Y2CoAgSb2 (R3m)

The starting structure is that of YPtBi (F-43m), with Pt replaced by equal parts of Co and Ag and Bi replaced by Sb in one ordered arrangement.

VASP relaxed the cell in PBEsol, with PBE PAW potentials (Co, Y_sv, Ag, Sb), a 450 eV cutoff, Gaussian smearing of 0.02 eV. A copy was also relaxed with the machine-learned potential MACE-MPA-0.

Computing times, on virtual CPUs of a shared server
Method | k-points | One run
PBEsol (VASP) | 6×6×6 | 88 s on 1 CPU
r2SCAN (VASP) | 6×6×6 | 9.3 min on 1 CPU
MACE-MPA-0 | n/a | under 1 s on 1 CPU
One run is the wall time to compute the 6-atom cell from scratch, at fixed geometry with those k-points, plus any analysis of its bands, orbitals and charges, which differs between methods.

The properties listed below are for a state with no moment on Co.

Trigonal, R3m (No. 160, hexagonal axes), with a = 4.551 Å, c = 22.312 Å
Co 3a (0, 0, 0.3731)
Y 3a (0, 0, 0.7446), 3a (0, 0, 0.2577)
Ag 3a (0, 0, 0.8749)
Sb 3a (0, 0, 0.0062), 3a (0, 0, 0.4935)

Property | Method and value
Formation energy (eV/atom) | PBEsol gives −0.715, MACE-MPA-0 gives −0.623
Bulk modulus (GPa) | PBEsol gives 92, MACE-MPA-0 gives 77
Shear modulus (GPa) | PBEsol gives 48, MACE-MPA-0 gives 36

At 0 K, PBEsol finds no imaginary vibration at the zone centre.